Computed properties of Mg4ZrTi3O12 (P-1)

Mg4ZrTi3O12 was built from CaTiO3 (Pnma) by replacing Ca by Mg, then replacing 25% of the Ti by Zr in an ordered pattern.

We optimised the atoms and lattice with plane-wave HSE06 in our DFT code, keeping the symmetry. For comparison we relaxed it with r2SCAN (our DFT code) and the machine-learned potential MACE-MPA-0.

Computing times, on virtual CPUs of a shared AMD EPYC server
Method | k-points | One run
HSE06 (our DFT code) | 4×3×4 | 78 s on 2 CPUs
r2SCAN (our DFT code) | 4×3×4 | 56 s on 1 CPU
rSCAN (VASP) | 4×3×4 | not given
TPSSh (VASP) | 2×2×2 | not given
MACE-MPA-0 | n/a | under 1 s on 1 CPU
One run is the wall time to compute the 20-atom cell from scratch, at fixed geometry with those k-points, plus any analysis of its bands, orbitals and charges, which differs between methods.

A machine-learned potential finds that this structure, once disturbed, distorts and gains at least 19 meV per atom.

The crystal is triclinic (P-1). Its primitive cell in POSCAR format:
Mg4ZrTi3O12
1.0
5.3058 -0.0774 0.0182
-0.1084 7.5168 0.019
0.0173 0.0129 5.0981
O Mg Zr Ti
12 4 1 3
Direct
0.4372 0.2526 0.6252
0.5628 0.7474 0.3748
0.0657 0.7399 0.1261
0.9343 0.2601 0.8739
0.1931 0.5609 0.686
0.8069 0.4391 0.314
0.3068 0.4364 0.1878
0.6932 0.5636 0.8122
0.6684 0.9291 0.8157
0.3316 0.0709 0.1843
0.8148 0.0733 0.3384
0.1852 0.9267 0.6616
0.054 0.264 0.4921
0.946 0.736 0.5079
0.4512 0.7369 0.9928
0.5488 0.2631 0.0072
0 0 0
0.5 0 0.5
0.5 0.5 0.5
0 0.5 0

At 0 K, PBEsol in our DFT code finds it unstable, with imaginary vibration at the zone centre (down to 150i cm⁻¹).

Method | Band gap (eV) | Formation energy (eV/atom) | Volume per atom (Å³) | Bulk modulus (GPa)
HSE06 | 3.93 | −3.042 | 10.16 | n/a
r2SCAN | 2.72 | −3.188 | 10.24 | n/a
MACE-MPA-0 | n/a | −3.044 | 10.57 | 176

In HSE06 the gap is direct.